Relaxed structures: GaAl7Sb8

In GaAl7Sb8, every Sb atom was replaced by P or As. Each began in the structure of GaAl7Sb8, and the atoms and the lattice relaxed within its symmetry.

GaAl7Sb8 (P3m1), relaxed in r2SCAN:
{"group": "P3m1", "cell": {"a": 4.351, "c": 28.681}, "sites": [["Al", "1b", "1/3", "2/3", 0.2499], ["Al", "1b", "1/3", "2/3", 0.5001], ["Al", "1b", "1/3", "2/3", 0.7504], ["Al", "1c", "2/3", "1/3", 0.1246], ["Al", "1c", "2/3", "1/3", 0.375], ["Al", "1c", "2/3", "1/3", 0.6253], ["Al", "1c", "2/3", "1/3", 0.8755], ["Ga", "1b", "1/3", "2/3", 0.0003], ["Sb", "1b", "1/3", "2/3", 0.0933], ["Sb", "1b", "1/3", "2/3", 0.3434], ["Sb", "1b", "1/3", "2/3", 0.5937], ["Sb", "1b", "1/3", "2/3", 0.844], ["Sb", "1c", "2/3", "1/3", 0.2182], ["Sb", "1c", "2/3", "1/3", 0.4685], ["Sb", "1c", "2/3", "1/3", 0.7188], ["Sb", "1c", "2/3", "1/3", 0.9691]]}

GaAl7Sb8 (P3m1), relaxed in PBEsol:
{"group": "P3m1", "cell": {"a": 4.337, "c": 28.557}, "sites": [["Al", "1b", "1/3", "2/3", 0.2498], ["Al", "1b", "1/3", "2/3", 0.5001], ["Al", "1b", "1/3", "2/3", 0.7504], ["Al", "1c", "2/3", "1/3", 0.1246], ["Al", "1c", "2/3", "1/3", 0.375], ["Al", "1c", "2/3", "1/3", 0.6253], ["Al", "1c", "2/3", "1/3", 0.8755], ["Ga", "1b", "1/3", "2/3", 0.0003], ["Sb", "1b", "1/3", "2/3", 0.0932], ["Sb", "1b", "1/3", "2/3", 0.3434], ["Sb", "1b", "1/3", "2/3", 0.5937], ["Sb", "1b", "1/3", "2/3", 0.844], ["Sb", "1c", "2/3", "1/3", 0.2182], ["Sb", "1c", "2/3", "1/3", 0.4686], ["Sb", "1c", "2/3", "1/3", 0.7189], ["Sb", "1c", "2/3", "1/3", 0.9692]]}

GaAl7Sb8 (P3m1), relaxed in r2SCAN+rVV10:
{"group": "P3m1", "cell": {"a": 4.336, "c": 28.596}, "sites": [["Al", "1b", "1/3", "2/3", 0.2498], ["Al", "1b", "1/3", "2/3", 0.5002], ["Al", "1b", "1/3", "2/3", 0.7505], ["Al", "1c", "2/3", "1/3", 0.1246], ["Al", "1c", "2/3", "1/3", 0.375], ["Al", "1c", "2/3", "1/3", 0.6253], ["Al", "1c", "2/3", "1/3", 0.8756], ["Ga", "1b", "1/3", "2/3", 0.0003], ["Sb", "1b", "1/3", "2/3", 0.0932], ["Sb", "1b", "1/3", "2/3", 0.3433], ["Sb", "1b", "1/3", "2/3", 0.5937], ["Sb", "1b", "1/3", "2/3", 0.844], ["Sb", "1c", "2/3", "1/3", 0.2181], ["Sb", "1c", "2/3", "1/3", 0.4685], ["Sb", "1c", "2/3", "1/3", 0.7188], ["Sb", "1c", "2/3", "1/3", 0.9692]]}

GaAl7P8 (P3m1), relaxed in r2SCAN:
{"group": "P3m1", "cell": {"a": 3.864, "c": 25.406}, "sites": [["Al", "1b", "1/3", "2/3", 0.2499], ["Al", "1b", "1/3", "2/3", 0.5001], ["Al", "1b", "1/3", "2/3", 0.7502], ["Al", "1c", "2/3", "1/3", 0.1248], ["Al", "1c", "2/3", "1/3", 0.375], ["Al", "1c", "2/3", "1/3", 0.6251], ["Al", "1c", "2/3", "1/3", 0.8751], ["Ga", "1b", "1/3", "2/3", 0.0003], ["P", "1b", "1/3", "2/3", 0.0937], ["P", "1b", "1/3", "2/3", 0.3436], ["P", "1b", "1/3", "2/3", 0.5937], ["P", "1b", "1/3", "2/3", 0.8439], ["P", "1c", "2/3", "1/3", 0.2185], ["P", "1c", "2/3", "1/3", 0.4687], ["P", "1c", "2/3", "1/3", 0.7188], ["P", "1c", "2/3", "1/3", 0.9688]]}

GaAl7P8 (P3m1), relaxed in PBEsol:
{"group": "P3m1", "cell": {"a": 3.858, "c": 25.345}, "sites": [["Al", "1b", "1/3", "2/3", 0.2499], ["Al", "1b", "1/3", "2/3", 0.5], ["Al", "1b", "1/3", "2/3", 0.7502], ["Al", "1c", "2/3", "1/3", 0.1248], ["Al", "1c", "2/3", "1/3", 0.3749], ["Al", "1c", "2/3", "1/3", 0.6251], ["Al", "1c", "2/3", "1/3", 0.8752], ["Ga", "1b", "1/3", "2/3", 0.0002], ["P", "1b", "1/3", "2/3", 0.0936], ["P", "1b", "1/3", "2/3", 0.3436], ["P", "1b", "1/3", "2/3", 0.5938], ["P", "1b", "1/3", "2/3", 0.8439], ["P", "1c", "2/3", "1/3", 0.2185], ["P", "1c", "2/3", "1/3", 0.4687], ["P", "1c", "2/3", "1/3", 0.7188], ["P", "1c", "2/3", "1/3", 0.969]]}

GaAl7P8 (P3m1), relaxed in r2SCAN+rVV10:
{"group": "P3m1", "cell": {"a": 3.856, "c": 25.366}, "sites": [["Al", "1b", "1/3", "2/3", 0.2499], ["Al", "1b", "1/3", "2/3", 0.5001], ["Al", "1b", "1/3", "2/3", 0.7502], ["Al", "1c", "2/3", "1/3", 0.1248], ["Al", "1c", "2/3", "1/3", 0.375], ["Al", "1c", "2/3", "1/3", 0.6252], ["Al", "1c", "2/3", "1/3", 0.8752], ["Ga", "1b", "1/3", "2/3", 0.0003], ["P", "1b", "1/3", "2/3", 0.0936], ["P", "1b", "1/3", "2/3", 0.3436], ["P", "1b", "1/3", "2/3", 0.5937], ["P", "1b", "1/3", "2/3", 0.8439], ["P", "1c", "2/3", "1/3", 0.2185], ["P", "1c", "2/3", "1/3", 0.4686], ["P", "1c", "2/3", "1/3", 0.7188], ["P", "1c", "2/3", "1/3", 0.9689]]}

GaAl7As8 (P3m1), relaxed in r2SCAN:
{"group": "P3m1", "cell": {"a": 4.005, "c": 26.35}, "sites": [["Al", "1b", "1/3", "2/3", 0.25], ["Al", "1b", "1/3", "2/3", 0.5001], ["Al", "1b", "1/3", "2/3", 0.7501], ["Al", "1c", "2/3", "1/3", 0.125], ["Al", "1c", "2/3", "1/3", 0.3751], ["Al", "1c", "2/3", "1/3", 0.6251], ["Al", "1c", "2/3", "1/3", 0.875], ["As", "1b", "1/3", "2/3", 0.0939], ["As", "1b", "1/3", "2/3", 0.3436], ["As", "1b", "1/3", "2/3", 0.5937], ["As", "1b", "1/3", "2/3", 0.8437], ["As", "1c", "2/3", "1/3", 0.2186], ["As", "1c", "2/3", "1/3", 0.4686], ["As", "1c", "2/3", "1/3", 0.7187], ["As", "1c", "2/3", "1/3", 0.9687], ["Ga", "1b", "1/3", "2/3", 0.0004]]}

GaAl7As8 (P3m1), relaxed in PBEsol:
{"group": "P3m1", "cell": {"a": 4.003, "c": 26.312}, "sites": [["Al", "1b", "1/3", "2/3", 0.25], ["Al", "1b", "1/3", "2/3", 0.5], ["Al", "1b", "1/3", "2/3", 0.7501], ["Al", "1c", "2/3", "1/3", 0.1249], ["Al", "1c", "2/3", "1/3", 0.375], ["Al", "1c", "2/3", "1/3", 0.6251], ["Al", "1c", "2/3", "1/3", 0.875], ["As", "1b", "1/3", "2/3", 0.0938], ["As", "1b", "1/3", "2/3", 0.3436], ["As", "1b", "1/3", "2/3", 0.5937], ["As", "1b", "1/3", "2/3", 0.8438], ["As", "1c", "2/3", "1/3", 0.2186], ["As", "1c", "2/3", "1/3", 0.4687], ["As", "1c", "2/3", "1/3", 0.7187], ["As", "1c", "2/3", "1/3", 0.9688], ["Ga", "1b", "1/3", "2/3", 0.0004]]}

GaAl7As8 (P3m1), relaxed in r2SCAN+rVV10:
{"group": "P3m1", "cell": {"a": 3.994, "c": 26.292}, "sites": [["Al", "1b", "1/3", "2/3", 0.25], ["Al", "1b", "1/3", "2/3", 0.5001], ["Al", "1b", "1/3", "2/3", 0.7502], ["Al", "1c", "2/3", "1/3", 0.1249], ["Al", "1c", "2/3", "1/3", 0.375], ["Al", "1c", "2/3", "1/3", 0.6251], ["Al", "1c", "2/3", "1/3", 0.8751], ["As", "1b", "1/3", "2/3", 0.0938], ["As", "1b", "1/3", "2/3", 0.3436], ["As", "1b", "1/3", "2/3", 0.5937], ["As", "1b", "1/3", "2/3", 0.8437], ["As", "1c", "2/3", "1/3", 0.2185], ["As", "1c", "2/3", "1/3", 0.4686], ["As", "1c", "2/3", "1/3", 0.7187], ["As", "1c", "2/3", "1/3", 0.9687], ["Ga", "1b", "1/3", "2/3", 0.0004]]}
